Relaxed structures: WSeTe

One point defect at a time was put into strained WSeTe: Te-on-Se antisite; W-on-Te antisite. The perfect cell has 24 atoms. Its lattice was held, and the atoms relaxed.

WSeTe (P-6m2), under -0.5% of biaxial strain in the (0001) plane, relaxed in rev-vdW-DF2 (VASP):
{"group": "P-6m2", "cell": {"a": 3.398, "c": 13.65}, "sites": [["Se", "2h", "1/3", "2/3", 0.1212], ["Te", "2g", 0, 0, 0.3624], ["W", "1a", 0, 0, 0], ["W", "1d", "1/3", "2/3", 0.5]]}

A neutral Te-on-Se antisite in WSeTe (P-6m2), under -0.5% of biaxial strain in the (0001) plane, 24-atom cell, relaxed in rev-vdW-DF2 (VASP):
{"group": "P3m1", "cell": {"a": 6.796, "c": 13.65}, "sites": [["Se", "1a", 0, 0, 0.1218], ["Se", "3d", 0.0014, 0.5007, 0.1249], ["Se", "3d", 0.5, 0, 0.8818], ["Te", "1a", 0, 0, 0.8667], ["Te", "1b", "1/3", "2/3", 0.3601], ["Te", "1b", "1/3", "2/3", 0.6365], ["Te", "3d", 0.333, 0.1665, 0.3608], ["Te", "3d", 0.3348, 0.1674, 0.6354], ["W", "1a", 0, 0, 0.4986], ["W", "1b", "1/3", "2/3", 0.003], ["W", "3d", 0.0013, 0.5007, 0.498], ["W", "3d", 0.3384, 0.1692, 0.0035]]}

A neutral W-on-Te antisite in WSeTe (P-6m2), under -0.5% of biaxial strain in the (0001) plane, 24-atom cell, relaxed in rev-vdW-DF2 (VASP):
{"group": "P3m1", "cell": {"a": 6.796, "c": 13.65}, "sites": [["Se", "1c", "2/3", "1/3", 0.119], ["Se", "1c", "2/3", "1/3", 0.8754], ["Se", "3d", 0.1651, 0.3302, 0.8761], ["Se", "3d", 0.1676, 0.3353, 0.1185], ["Te", "1a", 0, 0, 0.3496], ["Te", "3d", 0.0044, 0.5022, 0.3672], ["Te", "3d", 0.5003, 0.0006, 0.6397], ["W", "1a", 0, 0, 0.6396], ["W", "1a", 0, 0, 0.9988], ["W", "1c", "2/3", "1/3", 0.5021], ["W", "3d", 0.1458, 0.2917, 0.507], ["W", "3d", 0.5007, 0.0014, 0.9967]]}
